Relaxed structures: HgZn2Te3

In HgZn2Te3, every Hg atom was replaced by Mg or Cd. Each began in the structure of HgZn2Te3, and the atoms and the lattice relaxed within its symmetry.

HgZn2Te3 (I-4m2), relaxed in vdW-DF-C09 (SIESTA):
{"group": "I-4m2", "cell": {"a": 4.45, "c": 18.958}, "sites": [["Hg", "2b", 0, 0, 0.5], ["Te", "2c", 0, 0.5, 0.25], ["Te", "4f", 0, 0.5, 0.5922], ["Zn", "4e", 0, 0, 0.171]]}

MgZn2Te3 (I-4m2), relaxed in PBEsol (VASP):
{"group": "I-4m2", "cell": {"a": 4.362, "c": 18.724}, "sites": [["Mg", "2b", 0, 0, 0.5], ["Te", "2c", 0, 0.5, 0.25], ["Te", "4f", 0, 0.5, 0.5909], ["Zn", "4e", 0, 0, 0.1705]]}

MgZn2Te3 (I-4m2), relaxed in vdW-DF-C09 (SIESTA):
{"group": "I-4m2", "cell": {"a": 4.426, "c": 18.837}, "sites": [["Mg", "2b", 0, 0, 0.5], ["Te", "2c", 0, 0.5, 0.25], ["Te", "4f", 0, 0.5, 0.5897], ["Zn", "4e", 0, 0, 0.1699]]}

CdZn2Te3 (I-4m2), relaxed in PBEsol (VASP):
{"group": "I-4m2", "cell": {"a": 4.38, "c": 18.721}, "sites": [["Cd", "2b", 0, 0, 0.5], ["Te", "2c", 0, 0.5, 0.25], ["Te", "4f", 0, 0.5, 0.5923], ["Zn", "4e", 0, 0, 0.1709]]}

CdZn2Te3 (I-4m2), relaxed in vdW-DF-C09 (SIESTA):
{"group": "I-4m2", "cell": {"a": 4.436, "c": 18.917}, "sites": [["Cd", "2b", 0, 0, 0.5], ["Te", "2c", 0, 0.5, 0.25], ["Te", "4f", 0, 0.5, 0.5914], ["Zn", "4e", 0, 0, 0.1704]]}
